Trigonal Cd2Hg4Se3Te3 from first principles

Cd2Hg4Se3Te3 was derived from Cd2Zn4Se3Te3 (P3m1; itself made from ZnTe by substitution) by replacing Zn by Hg.

How was it computed?
The geometry is from PBEsol (VASP, 450 eV cutoff) under symmetry constraints. Values from the hybrid HSE06 (VASP), the machine-learned potential PET-OMat-S and r2SCAN (VASP) follow a separate relaxation.

Computing times, on virtual CPUs of a shared Intel Xeon server
Method | k-points | One run
PBEsol (VASP) | 7×7×1 | 3.5 min on 1 CPU
r2SCAN (VASP) | 7×7×1 | 2.6 min on 4 CPUs
MS-B86bl (VASP) | 7×7×1 | 4.2 min on 4 CPUs
HSE06 (VASP) | 4×4×1 | 5 min on 16 CPUs
PET-OMat-S | n/a | under 1 s on 1 CPU
One run is the wall time to compute the 12-atom cell from scratch, at fixed geometry with those k-points, plus any analysis of its bands, orbitals and charges, which differs between methods. Semilocal runs correct the energies, forces and stresses of HSE06 (VASP) for a coarse k-mesh, and a single run's time leaves them out.

Where are the atoms?
The crystal is trigonal (P3m1). Its primitive cell in POSCAR format:
Cd2Hg4Se3Te3
1.0
4.4713 0 0
-2.2357 3.8723 0
0 0 21.8635
Hg Se Cd Te
4 3 2 3
Direct
0.6667 0.3333 0.0692
0.3333 0.6667 0.4206
0.6667 0.3333 0.5978
0.3333 0.6667 0.9119
0 0 0.6341
0.3333 0.6667 0.7895
0.6667 0.3333 0.9482
0 0 0.245
0 0 0.7554
0 0 0.117
0.3333 0.6667 0.2924
0.6667 0.3333 0.4687

What does the calculation predict?
Property | PBEsol | HSE06 | PET-OMat-S | r2SCAN
Formation energy (eV/atom) | −0.255 | −0.399 | −0.283 | n/a
Volume per atom (Å³) | 31.55 | 32.32 | 33.58 | 32.37
Bulk modulus (GPa) | 46 | n/a | 37 | 44
Shear modulus (GPa) | 14 | n/a | 14 | 14
Debye temperature from elasticity (K) | 148 | n/a | 149 | 147
Highest TO phonon at Γ (cm⁻¹) | 178 | n/a | 166 | 179

It has no band gap in PBEsol. It has none in HSE06 either. The force field Stillinger-Weber disagrees on the highest TO phonon at Γ, giving 240 cm⁻¹.

What is known of its stability?
At 0 K, PBEsol finds no imaginary vibration at the zone centre.